Relaxed structures: MgZn2O3

In MgZn2O3, every Zn atom was replaced by Cu, Cd or Hg. Each began in the structure of MgZn2O3, and the atoms and the lattice relaxed within its symmetry.

MgCu2O3 (Cmc21), spin-polarized, relaxed in PBE (VASP):
{"group": "Cmc2_1", "cell": {"a": 3.287, "b": 16.615, "c": 5.26}, "sites": [["Cu", "4a", 0, 0.056, 0.4957], ["Cu", "4a", 0, 0.2769, 0.005], ["Mg", "4a", 0, 0.3897, 0.4964], ["O", "4a", 0, 0.0572, 0.8773], ["O", "4a", 0, 0.2749, 0.3787], ["O", "4a", 0, 0.3899, 0.8793]]}

MgCd2O3 (Cmc21), relaxed in PBE (VASP):
{"group": "Cmc2_1", "cell": {"a": 3.502, "b": 18.509, "c": 5.654}, "sites": [["Cd", "4a", 0, 0.2222, 0.0076], ["Cd", "4a", 0, 0.4469, 0.4967], ["Mg", "4a", 0, 0.1103, 0.5009], ["O", "4a", 0, 0.1102, 0.149], ["O", "4a", 0, 0.2116, 0.6133], ["O", "4a", 0, 0.4361, 0.1]]}

MgCd2O3 (Cmc21), held on the lattice of MgZn2O3, relaxed in PBE (VASP):
{"group": "Cmc2_1", "cell": {"a": 3.3, "b": 17.049, "c": 5.255}, "sites": [["Cd", "4a", 0, 0.1922, 0.985], ["Cd", "4a", 0, 0.4782, 0.4662], ["Mg", "4a", 0, 0.1321, 0.4929], ["O", "4a", 0, 0.0762, 0.1779], ["O", "4a", 0, 0.238, 0.6023], ["O", "4a", 0, 0.4037, 0.1432]]}
